Relaxed structures: CdS

Biaxial strain was applied to CdS in the (001) plane. Positive strain is tensile. The atoms and the rest of the lattice relaxed, so that the only stress is the imposed one.

CdS (F-43m), +1.5% biaxial strain in the (001) plane, relaxed in PBEsol (VASP):
{"group": "I-4m2", "cell": {"a": 4.186, "c": 5.7}, "sites": [["Cd", "2a", 0, 0, 0], ["S", "2d", 0, 0.5, 0.75]]}

CdS (F-43m), +1.5% biaxial strain in the (001) plane, relaxed in PBE (GPAW):
{"group": "I-4m2", "cell": {"a": 4.248, "c": 5.791}, "sites": [["Cd", "2a", 0, 0, 0], ["S", "2d", 0, 0.5, 0.75]]}

CdS (F-43m), +3% biaxial strain in the (001) plane, relaxed in PBEsol (VASP):
{"group": "I-4m2", "cell": {"a": 4.248, "c": 5.563}, "sites": [["Cd", "2a", 0, 0, 0], ["S", "2d", 0, 0.5, 0.75]]}

CdS (F-43m), +4.5% biaxial strain in the (001) plane, relaxed in PBEsol (VASP):
{"group": "I-4m2", "cell": {"a": 4.31, "c": 5.42}, "sites": [["Cd", "2a", 0, 0, 0], ["S", "2c", 0, 0.5, 0.25]]}

CdS (F-43m), +4.5% biaxial strain in the (001) plane, relaxed in PBE (GPAW):
{"group": "I-4m2", "cell": {"a": 4.373, "c": 5.524}, "sites": [["Cd", "2a", 0, 0, 0], ["S", "2c", 0, 0.5, 0.25]]}

CdS (F-43m), +4.5% biaxial strain in the (001) plane, other dimensions held, relaxed in PBEsol (VASP):
{"group": "I-4m2", "cell": {"a": 4.31, "c": 5.833}, "sites": [["Cd", "2a", 0, 0, 0], ["S", "2c", 0, 0.5, 0.25]]}

CdS (F-43m), +4.5% biaxial strain in the (001) plane, other dimensions held, relaxed in PBE (GPAW):
{"group": "I-4m2", "cell": {"a": 4.373, "c": 5.918}, "sites": [["Cd", "2a", 0, 0, 0], ["S", "2c", 0, 0.5, 0.25]]}
